Relaxed structures: TaVN2

Biaxial strain was applied to TaVN2 in the (10-10) plane. Positive strain is tensile. The atoms and the rest of the lattice relaxed, so that the only stress is the imposed one.

TaVN2 (P-6m2), -2.4% biaxial strain in the (10-10) plane, relaxed in PBE (VASP):
{"group": "Amm2", "cell": {"a": 5.412, "b": 2.8, "c": 5.034}, "sites": [["N", "4c", 0.2643, 0, 0.6674], ["Ta", "2a", 0, 0, 0.9986], ["V", "2b", 0.5, 0, 0.9999]]}

TaVN2 (P-6m2), -1.2% biaxial strain in the (10-10) plane, relaxed in PBE (VASP):
{"group": "Amm2", "cell": {"a": 5.478, "b": 2.835, "c": 5.001}, "sites": [["N", "4c", 0.2641, 0, 0.667], ["Ta", "2a", 0, 0, 0.9994], ["V", "2b", 0.5, 0, 0]]}

TaVN2 (P-6m2), +1.2% biaxial strain in the (10-10) plane, relaxed in PBE (VASP):
{"group": "Amm2", "cell": {"a": 5.611, "b": 2.904, "c": 4.939}, "sites": [["N", "4c", 0.2635, 0, 0.3335], ["Ta", "2a", 0, 0, 0.9997], ["V", "2b", 0.5, 0, 0.0001]]}

TaVN2 (P-6m2), +2.4% biaxial strain in the (10-10) plane, relaxed in PBE (VASP):
{"group": "Amm2", "cell": {"a": 5.678, "b": 2.938, "c": 4.913}, "sites": [["N", "4c", 0.2632, 0, 0.3334], ["Ta", "2a", 0, 0, 0.9995], ["V", "2b", 0.5, 0, 0.0003]]}

TaVN2 (P-6m2), +2.4% biaxial strain in the (10-10) plane, other dimensions held, relaxed in PBE (VASP):
{"group": "Amm2", "cell": {"a": 5.678, "b": 2.938, "c": 4.969}, "sites": [["N", "4c", 0.2626, 0, 0.3333], ["Ta", "2a", 0, 0, 0.9997], ["V", "2b", 0.5, 0, 0.0003]]}
